Pb2Ge3 (R-3m)

This crystal was derived from Sn2Ge3 (R-3m; itself made from Ge by substitution) by replacing Sn by Pb.

We optimised the atoms and lattice with plane-wave r2SCAN in our DFT code, keeping the symmetry. For comparison we relaxed it with PBEsol (our DFT code), the machine-learned potential PET-MAD-S 1.6 and LDA (VASP).

Computing times, on virtual CPUs of a shared AMD EPYC server
Method | k-points | One run
r2SCAN (our DFT code) | 9×9×9 | 90 s on 2 CPUs
PBEsol (our DFT code) | 9×9×9 | 1.7 min on 1 CPU
LDA (VASP) | 9×9×9 | not given
HSE06 (our DFT code) | 9×9×9 | 97 s on 16 CPUs
HISS (our DFT code) | 5×5×5 | 47 s on 8 CPUs
PET-MAD-S 1.6 | n/a | under 1 s on 1 CPU
One run is the wall time to compute the 10-atom cell from scratch, at fixed geometry with those k-points, plus any analysis of its bands, orbitals and charges, which differs between methods.

The cell's proportions changed by 29% as it relaxed. A machine-learned potential finds that this structure, once disturbed, distorts and gains at least 75 meV per atom. The density of states is a broadened average over interpolated bands, and can be 20% or more from the value at the Fermi level itself.

Property | r2SCAN | PBEsol | PET-MAD-S 1.6 | LDA
Formation energy (eV/atom) | 0.203 | 0.223 | 0.189 | 0.233
Volume per atom (Å³) | 29.03 | 28.49 | 29.82 | 28.01
Bulk modulus (GPa) | n/a | 43 | 42 | n/a
Density of states at E_F (states/eV per atom) | 0.28 | 0.30 | n/a | 0.30
Highest phonon at Γ (cm⁻¹) | n/a | 283 | 267 | n/a

It has no band gap in r2SCAN, and the states at the Fermi level are mainly Pb p and Ge p. It has none in HSE06 either.

At 0 K, PBEsol finds a vibration that is very soft or unstable. In r2SCAN it is unstable against its elements.

The crystal is trigonal (R-3m). Its primitive cell in POSCAR format:
Pb2Ge3
1.0
1.9991 3.4625 0
-1.9991 3.4625 0
0 -2.3083 20.9715
Ge Pb
6 4
Direct
0.8663 0.8663 0.5988
0.5196 0.5196 0.5588
0.4804 0.4804 0.4412
0.1337 0.1337 0.4012
0.095 0.095 0.2851
0.905 0.905 0.7149
0.7384 0.7384 0.2153
0.6875 0.6875 0.0626
0.3125 0.3125 0.9374
0.2616 0.2616 0.7847